Relaxed structures: SrZrPt2

The outermost plane of Sr on both faces of a (110) film of SrZrPt2 was replaced by Ca, Ba or La. The film has 16 atoms in its cell. They relaxed, at the in-plane lattice that an earlier step gave it.

A (110) film of SrZrPt2, about 10 Å thick (on the ordered crystal's own axes), relaxed in PBEsol:
16
Lattice="7.3825 0 0 0 4.7912 0 0 0 20.1868" pbc="T T F"
Sr 0 2.396 6.115
Zr 3.691 2.396 6.558
Pt 2.241 0 6.726
Pt 5.142 0 6.726
Pt 2.239 2.396 8.791
Pt 5.144 2.396 8.791
Sr 0 0 8.852
Zr 3.691 0 8.956
Zr 3.691 2.396 11.231
Sr 0 2.396 11.334
Pt 2.239 0 11.395
Pt 5.144 0 11.395
Pt 2.241 2.396 13.461
Pt 5.142 2.396 13.461
Zr 3.691 0 13.629
Sr 0 0 14.072

A (110) film of SrZrPt2, about 10 Å thick (on the ordered crystal's own axes), with Ca for the outermost Sr, relaxed in PBEsol:
16
Lattice="7.3825 0 0 0 4.7912 0 0 0 20.9561" pbc="T T F"
Ca 0 2.396 6.726
Zr 3.691 2.396 6.931
Pt 2.226 0 7.129
Pt 5.157 0 7.129
Pt 2.235 2.396 9.156
Pt 5.148 2.396 9.156
Sr 0 0 9.262
Zr 3.691 0 9.337
Zr 3.691 2.396 11.619
Sr 0 2.396 11.694
Pt 2.235 0 11.8
Pt 5.148 0 11.8
Pt 2.226 2.396 13.827
Pt 5.157 2.396 13.827
Zr 3.691 0 14.025
Ca 0 0 14.23

A (110) film of SrZrPt2, about 10 Å thick (on the ordered crystal's own axes), with Ba for the outermost Sr, relaxed in PBEsol:
16
Lattice="7.3825 0 0 0 4.7912 0 0 0 20.9561" pbc="T T F"
Ba 0 2.396 6.295
Zr 3.691 2.396 6.957
Pt 2.248 0 7.093
Pt 5.134 0 7.093
Sr 0 0 9.213
Pt 2.243 2.396 9.184
Pt 5.14 2.396 9.184
Zr 3.691 0 9.342
Zr 3.691 2.396 11.614
Sr 0 2.396 11.743
Pt 2.243 0 11.772
Pt 5.14 0 11.772
Pt 2.248 2.396 13.863
Pt 5.134 2.396 13.863
Zr 3.691 0 13.999
Ba 0 0 14.661

A (110) film of SrZrPt2, about 10 Å thick (on the ordered crystal's own axes), with La for the outermost Sr, relaxed in PBEsol:
16
Lattice="7.3825 0 0 0 4.7912 0 0 0 20.9561" pbc="T T F"
La 0 2.396 6.742
Zr 3.691 2.396 6.879
Pt 2.162 0 7.119
Pt 5.22 0 7.119
Pt 2.246 2.396 9.07
Pt 5.136 2.396 9.07
Sr 0 0 9.346
Zr 3.691 0 9.34
Sr 0 2.396 11.61
Zr 3.691 2.396 11.616
Pt 2.246 0 11.886
Pt 5.136 0 11.886
Pt 2.162 2.396 13.837
Pt 5.22 2.396 13.837
Zr 3.691 0 14.077
La 0 0 14.214
